Relaxed structures: In3Ga4AlN8

One point defect at a time was put into In3Ga4AlN8: Al-on-Ga antisite (site 2 of 4); In interstitial. The perfect cell has 32 atoms. Its lattice was held, and the atoms relaxed.

In3Ga4AlN8 (Pm), relaxed in r2SCAN (VASP):
{"group": "Pm", "cell": {"a": 5.387, "b": 3.3, "c": 11.519, "beta": 90.17}, "sites": [["Al", "1a", 0.512, 0, 0.5831], ["Ga", "1a", 0.0022, 0, 0.4223], ["Ga", "1a", 0.9937, 0, 0.9146], ["Ga", "1b", 0.0042, 0.5, 0.6609], ["Ga", "1b", 0.9949, 0.5, 0.1687], ["In", "1a", 0.4961, 0, 0.0827], ["In", "1b", 0.4975, 0.5, 0.8222], ["In", "1b", 0.5025, 0.5, 0.3432], ["N", "1a", 0.0964, 0, 0.0825], ["N", "1a", 0.148, 0, 0.5846], ["N", "1a", 0.6383, 0, 0.9131], ["N", "1a", 0.6439, 0, 0.4355], ["N", "1b", 0.0964, 0.5, 0.8297], ["N", "1b", 0.1009, 0.5, 0.3358], ["N", "1b", 0.6334, 0.5, 0.6482], ["N", "1b", 0.6398, 0.5, 0.173]]}

In3Ga4AlN8 (Pm), relaxed in PBEsol (VASP):
{"group": "Pm", "cell": {"a": 5.382, "b": 3.294, "c": 11.481, "beta": 90.18}, "sites": [["Al", "1b", 0.511, 0.5, 0.5833], ["Ga", "1a", 0.0036, 0, 0.6611], ["Ga", "1a", 0.9953, 0, 0.1686], ["Ga", "1b", 0.0021, 0.5, 0.422], ["Ga", "1b", 0.9944, 0.5, 0.9147], ["In", "1a", 0.497, 0, 0.8225], ["In", "1a", 0.5018, 0, 0.3429], ["In", "1b", 0.4957, 0.5, 0.0827], ["N", "1a", 0.0967, 0, 0.8299], ["N", "1a", 0.101, 0, 0.3357], ["N", "1a", 0.634, 0, 0.6485], ["N", "1a", 0.6406, 0, 0.1728], ["N", "1b", 0.0967, 0.5, 0.0826], ["N", "1b", 0.1463, 0.5, 0.5846], ["N", "1b", 0.6393, 0.5, 0.9131], ["N", "1b", 0.6444, 0.5, 0.435]]}

A neutral Al-on-Ga antisite (site 2 of 4) in In3Ga4AlN8 (Pm), 32-atom cell, relaxed in r2SCAN (VASP):
32
Lattice="-5.3871 3.3005 0.0082 5.3871 3.3005 -0.0082 0.0175 -3.3005 -11.5188" pbc="T T T"
N 1.966 -1.653 -10.517
Ga 0.05 -1.647 -10.524
Ga 0.05 1.647 -10.524
N 1.966 1.653 -10.517
N -0.515 3.3 -9.556
In -2.653 0 -9.463
N -0.483 0 -9.503
In 2.709 0 -9.464
Al -0.015 0 -7.615
Ga -0.013 3.3 -7.617
N -3.406 0 -7.462
N 1.932 0 -7.466
N -0.775 1.612 -6.762
N 4.612 1.688 -6.77
Al 2.637 1.648 -6.727
Al -2.75 1.652 -6.719
N -3.456 1.65 -5.014
N 1.931 1.65 -5.022
Ga -0.003 1.646 -4.877
Ga -0.003 4.955 -4.877
In 2.688 3.3 -3.958
N -0.534 0 -3.867
In -2.7 3.3 -3.948
N -0.535 3.3 -3.879
N -3.441 3.3 -1.985
N 1.945 3.3 -1.996
Ga 0.032 0 -1.94
Ga 0.032 3.3 -1.947
In 2.717 1.651 -0.953
In -2.671 1.649 -0.945
N -0.516 1.654 -0.944
N -0.516 4.947 -0.944

A neutral Al-on-Ga antisite (site 2 of 4) in In3Ga4AlN8 (Pm), 32-atom cell, relaxed in PBEsol (VASP):
32
Lattice="-5.3823 3.2939 0.0086 5.3823 3.2939 -0.0086 0.0184 -3.2939 -11.4813" pbc="T T T"
N 1.959 -1.65 -10.483
Ga 0.045 -1.645 -10.492
Ga 0.045 1.645 -10.492
N 1.959 1.65 -10.483
N -0.486 0 -9.482
N -0.516 3.294 -9.527
In -2.648 0 -9.435
In 2.709 0 -9.437
Al -0.013 0 -7.592
Ga -0.01 3.294 -7.593
N -3.404 0 -7.44
N 1.933 0 -7.445
Al -2.74 1.65 -6.698
N -0.766 1.614 -6.737
Al 2.642 1.644 -6.707
N 4.616 1.68 -6.746
N -3.455 1.647 -4.99
N 1.928 1.647 -4.999
Ga -0.002 1.643 -4.858
Ga -0.002 4.945 -4.858
N -0.534 0 -3.854
In -2.693 3.294 -3.931
N -0.534 3.294 -3.864
In 2.69 3.294 -3.942
N -3.443 3.294 -1.976
N 1.939 3.294 -1.987
Ga 0.03 0 -1.933
Ga 0.029 3.294 -1.939
In 2.716 1.648 -0.95
In -2.666 1.646 -0.942
N -0.518 1.65 -0.943
N -0.518 4.938 -0.943

A neutral In interstitial in In3Ga4AlN8 (Pm), 32-atom cell, relaxed in r2SCAN (VASP) (doubtful: the result may have an error that comes from the set-up or the analysis):
33
Lattice="-5.3871 3.3005 0.0082 5.3871 3.3005 -0.0082 0.0175 -3.3005 -11.5188" pbc="T T T"
N 2.149 -1.566 -10.385
N 2.149 1.766 -10.385
Ga 0.247 -1.598 -10.284
Ga 0.247 1.798 -10.284
N -0.337 0.1 -9.514
N -0.418 3.4 -9.446
In -2.465 0.1 -9.342
In 2.84 0.1 -9.339
Ga 0.012 0.1 -7.632
Ga -0.033 3.4 -7.58
N -3.454 0.1 -7.466
N 1.963 0.1 -7.373
N -0.897 1.693 -6.935
N 4.49 1.807 -6.943
Al -2.823 1.708 -6.711
Al 2.564 1.792 -6.719
N -3.711 1.576 -5.066
Ga 5.143 1.736 -5.128
Ga -0.244 1.764 -5.119
N 1.676 1.924 -5.074
N -1.198 3.4 -4.735
In 2.046 0.1 -4.244
N -0.615 0.1 -4.047
In 2.57 3.4 -3.852
Ga -0.999 3.4 -2.926
N -2.916 3.4 -2.097
In 0.185 0.1 -1.903
N 2.311 3.4 -1.761
Ga 0.485 3.4 -1.269
In 3.006 1.7 -0.758
In -2.381 1.8 -0.75
N -0.255 1.741 -0.596
N -0.255 5.06 -0.596

A neutral In interstitial in In3Ga4AlN8 (Pm), 32-atom cell, relaxed in PBEsol (VASP) (doubtful: the result may have an error that comes from the set-up or the analysis):
33
Lattice="-5.3823 3.2939 0.0086 5.3823 3.2939 -0.0086 0.0184 -3.2939 -11.4813" pbc="T T T"
N 2.144 -1.562 -10.356
N 2.144 1.762 -10.356
Ga 0.246 -1.597 -10.249
Ga 0.246 1.797 -10.249
N -0.338 0.1 -9.489
N -0.416 3.394 -9.413
In -2.46 0.1 -9.315
In 2.843 0.1 -9.313
Ga 0.019 0.1 -7.611
Ga -0.026 3.394 -7.55
N -3.449 0.1 -7.443
N 1.962 0.1 -7.354
N -0.883 1.689 -6.914
N 4.499 1.805 -6.923
Al -2.81 1.707 -6.688
Al 2.573 1.786 -6.696
Ga 5.137 1.736 -5.105
Ga -0.245 1.757 -5.097
N 1.669 1.924 -5.051
N -3.713 1.57 -5.042
N -1.205 3.394 -4.734
In 2.047 0.1 -4.231
N -0.621 0.1 -4.024
In 2.567 3.394 -3.834
Ga -0.996 3.394 -2.92
N -2.929 3.394 -2.086
In 0.185 0.1 -1.899
N 2.301 3.394 -1.753
Ga 0.484 3.394 -1.252
In 3.004 1.695 -0.761
In -2.378 1.798 -0.753
N -0.258 1.736 -0.596
N -0.258 5.051 -0.596
